Relaxed structures: Zr2AsN

The outermost plane of As on both faces of a (110) film of Zr2AsN was replaced by C or P. The film has 12 atoms in its cell. They relaxed, at the in-plane lattice that an earlier step gave it.

A (110) film of Zr2AsN, about 8 Å thick ({100} on the underlying cubic axes), relaxed in PBEsol:
12
Lattice="5.0595 0 0 0 5.0386 0 0 0 18.0392" pbc="T T F"
As 0 2.519 5.949
Zr 0 0 6.557
N 2.53 0 6.804
Zr 2.53 2.519 6.907
As 0 0 9.02
Zr 2.53 0 9.02
Zr 0 2.519 9.02
N 2.53 2.519 9.02
Zr 2.53 2.519 11.132
N 2.53 0 11.235
Zr 0 0 11.482
As 0 2.519 12.09

A (110) film of Zr2AsN, about 8 Å thick ({100} on the underlying cubic axes), with C for the outermost As, relaxed in PBEsol:
12
Lattice="5.0595 0 0 0 5.0386 0 0 0 19.141" pbc="T T F"
Zr 0 0 7.142
C 0 2.519 7.233
N 2.53 0 7.288
Zr 2.53 2.519 7.446
As 0 0 9.57
Zr 2.53 0 9.57
Zr 0 2.519 9.57
N 2.53 2.519 9.57
Zr 2.53 2.519 11.695
N 2.53 0 11.853
C 0 2.519 11.908
Zr 0 0 11.999

A (110) film of Zr2AsN, about 8 Å thick ({100} on the underlying cubic axes), with P for the outermost As, relaxed in PBEsol:
12
Lattice="5.0595 0 0 0 5.0386 0 0 0 19.141" pbc="T T F"
P 0 2.519 6.714
Zr 0 0 7.111
N 2.53 0 7.354
Zr 2.53 2.519 7.451
As 0 0 9.57
Zr 2.53 0 9.57
Zr 0 2.519 9.57
N 2.53 2.519 9.57
Zr 2.53 2.519 11.69
N 2.53 0 11.787
Zr 0 0 12.03
P 0 2.519 12.427
